Rb2BaPb2Te4 (C2/m)

This crystal was derived from Cs2BaSn2Te4 (C2/m) by replacing Sn by Pb, then replacing Cs by Rb.

We optimised the atoms and lattice with plane-wave PBEsol in VASP, keeping the symmetry. We then ran the hybrid HSE06 (VASP) and r2SCAN (GPAW) on the result. For comparison we relaxed it with the machine-learned potential PET-OMat-S.

Computing times, on virtual CPUs of a shared Intel Xeon server
Method | k-points | One run
PBEsol (VASP) | 6×3×6 | not given
r2SCAN (GPAW) | 6×3×6 | 33 min on 8 CPUs
HSE06 (VASP) | 3×2×3 | not given
PET-OMat-S | n/a | under 1 s on 1 CPU
One run is the wall time to compute the 9-atom cell from scratch, at fixed geometry with those k-points, plus any analysis of its bands, orbitals and charges, which differs between methods.

Spin-orbit coupling is left out of the properties listed below, though the crystal holds Pb and Te.

{"space_group": "C2/m (No. 12)", "abc_angstrom": [19.32, 4.567, 9.276], "angles": [90, 118.12, 90], "sites": [["Pb", "4i", 0.697, 0, 0.045], ["Te", "4i", 0.1986, 0, 0.2649], ["Te", "4i", 0.4615, 0, 0.2328], ["Rb", "4i", 0.1161, 0, 0.5496], ["Ba", "2a", 0, 0, 0]]}

At 0 K, PET-OMat-S finds no imaginary vibration in a supercell of 18 atoms.

Property | Method and value
Band gap (eV) | PBEsol gives 0.79, HSE06 gives 1.30, r2SCAN gives 1.06
Formation energy (eV/atom) | PBEsol gives −0.866, PET-OMat-S gives −0.908
Volume per atom (Å³) | PBEsol gives 40.10, PET-OMat-S gives 43.87
Bulk modulus (GPa) | PET-OMat-S gives 13

In PBEsol the gap is direct; the valence edge is mainly Te p.